Relaxed structures: Ca2Nb2O7

Biaxial strain was applied to Ca2Nb2O7 in the (001) plane. Positive strain is tensile. Indices refer to the conventional cell of the ordered crystal (C2/m). The atoms and the rest of the lattice relaxed, so that the only stress is the imposed one.

Ca2Nb2O7 (C2/m), relaxed in r2SCAN (VASP):
{"group": "C2/m", "cell": {"a": 6.799, "b": 9.666, "c": 5.479, "beta": 101.04}, "sites": [["Ca", "4g", 0, 0.3122, 0], ["Nb", "4i", 0.2471, 0.5, 0.6059], ["O", "2c", 0, 0, 0.5], ["O", "4i", 0.068, 0.5, 0.2911], ["O", "8j", 0.2296, 0.1589, 0.2083]]}

Ca2Nb2O7 (C2/m), -2% biaxial strain in the (001) plane, relaxed in r2SCAN (VASP):
{"group": "C2/m", "cell": {"a": 6.664, "b": 9.471, "c": 5.606, "beta": 100.42}, "sites": [["Ca", "4g", 0, 0.3136, 0], ["Nb", "4i", 0.2443, 0.5, 0.607], ["O", "2c", 0, 0, 0.5], ["O", "4i", 0.0685, 0.5, 0.2943], ["O", "8j", 0.2284, 0.1614, 0.21]]}

Ca2Nb2O7 (C2/m), -2% biaxial strain in the (001) plane, relaxed in PBEsol (VASP):
{"group": "C2/m", "cell": {"a": 6.601, "b": 9.452, "c": 5.594, "beta": 100.36}, "sites": [["Ca", "4g", 0, 0.3142, 0], ["Nb", "4i", 0.2432, 0.5, 0.6093], ["O", "2c", 0, 0, 0.5], ["O", "4i", 0.0678, 0.5, 0.2939], ["O", "8j", 0.227, 0.1616, 0.2074]]}

Ca2Nb2O7 (C2/m), -1% biaxial strain in the (001) plane, relaxed in r2SCAN (VASP):
{"group": "C2/m", "cell": {"a": 6.732, "b": 9.568, "c": 5.541, "beta": 100.72}, "sites": [["Ca", "4g", 0, 0.3129, 0], ["Nb", "4i", 0.2456, 0.5, 0.6063], ["O", "2c", 0, 0, 0.5], ["O", "4i", 0.068, 0.5, 0.2926], ["O", "8j", 0.2291, 0.1602, 0.2093]]}

Ca2Nb2O7 (C2/m), -1% biaxial strain in the (001) plane, relaxed in PBEsol (VASP):
{"group": "C2/m", "cell": {"a": 6.668, "b": 9.549, "c": 5.529, "beta": 100.64}, "sites": [["Ca", "4g", 0, 0.3134, 0], ["Nb", "4i", 0.2443, 0.5, 0.6085], ["O", "2c", 0, 0, 0.5], ["O", "4i", 0.0669, 0.5, 0.2921], ["O", "8j", 0.2277, 0.1604, 0.2068]]}

Ca2Nb2O7 (C2/m), +1% biaxial strain in the (001) plane, relaxed in r2SCAN (VASP):
{"group": "C2/m", "cell": {"a": 6.868, "b": 9.761, "c": 5.417, "beta": 101.36}, "sites": [["Ca", "4g", 0, 0.3117, 0], ["Nb", "4i", 0.2487, 0.5, 0.6055], ["O", "2c", 0, 0, 0.5], ["O", "4i", 0.0683, 0.5, 0.2897], ["O", "8j", 0.2302, 0.1577, 0.2073]]}

Ca2Nb2O7 (C2/m), +1% biaxial strain in the (001) plane, relaxed in PBEsol (VASP):
{"group": "C2/m", "cell": {"a": 6.803, "b": 9.742, "c": 5.403, "beta": 101.25}, "sites": [["Ca", "4g", 0, 0.3121, 0], ["Nb", "4i", 0.2472, 0.5, 0.6074], ["O", "2c", 0, 0, 0.5], ["O", "4i", 0.0663, 0.5, 0.289], ["O", "8j", 0.2289, 0.158, 0.205]]}

Ca2Nb2O7 (C2/m), +2% biaxial strain in the (001) plane, relaxed in r2SCAN (VASP):
{"group": "C2/m", "cell": {"a": 6.936, "b": 9.858, "c": 5.358, "beta": 101.72}, "sites": [["Ca", "4g", 0, 0.3113, 0], ["Nb", "4i", 0.2493, 0, 0.3946], ["O", "2c", 0, 0, 0.5], ["O", "4i", 0.0693, 0.5, 0.2884], ["O", "8j", 0.2307, 0.1565, 0.2059]]}

Ca2Nb2O7 (C2/m), +2% biaxial strain in the (001) plane, relaxed in PBEsol (VASP):
{"group": "C2/m", "cell": {"a": 6.87, "b": 9.838, "c": 5.341, "beta": 101.58}, "sites": [["Ca", "4g", 0, 0.3116, 0], ["Nb", "4i", 0.2489, 0.5, 0.6071], ["O", "2c", 0, 0, 0.5], ["O", "4i", 0.0667, 0.5, 0.2876], ["O", "8j", 0.2295, 0.1568, 0.2039]]}

Ca2Nb2O7 (C2/m), +2% biaxial strain in the (001) plane, other dimensions held, relaxed in r2SCAN (VASP):
{"group": "C2/m", "cell": {"a": 6.936, "b": 9.858, "c": 5.483, "beta": 101.25}, "sites": [["Ca", "4g", 0, 0.3121, 0], ["Nb", "4i", 0.25, 0.5, 0.6053], ["O", "2c", 0, 0, 0.5], ["O", "4i", 0.0707, 0.5, 0.293], ["O", "8j", 0.2303, 0.1557, 0.2068]]}

Ca2Nb2O7 (C2/m), +2% biaxial strain in the (001) plane, other dimensions held, relaxed in PBEsol (VASP):
{"group": "C2/m", "cell": {"a": 6.87, "b": 9.838, "c": 5.47, "beta": 101.15}, "sites": [["Ca", "4g", 0, 0.3125, 0], ["Nb", "4i", 0.2483, 0.5, 0.6071], ["O", "2c", 0, 0, 0.5], ["O", "4i", 0.0682, 0.5, 0.2924], ["O", "8j", 0.2291, 0.156, 0.2046]]}
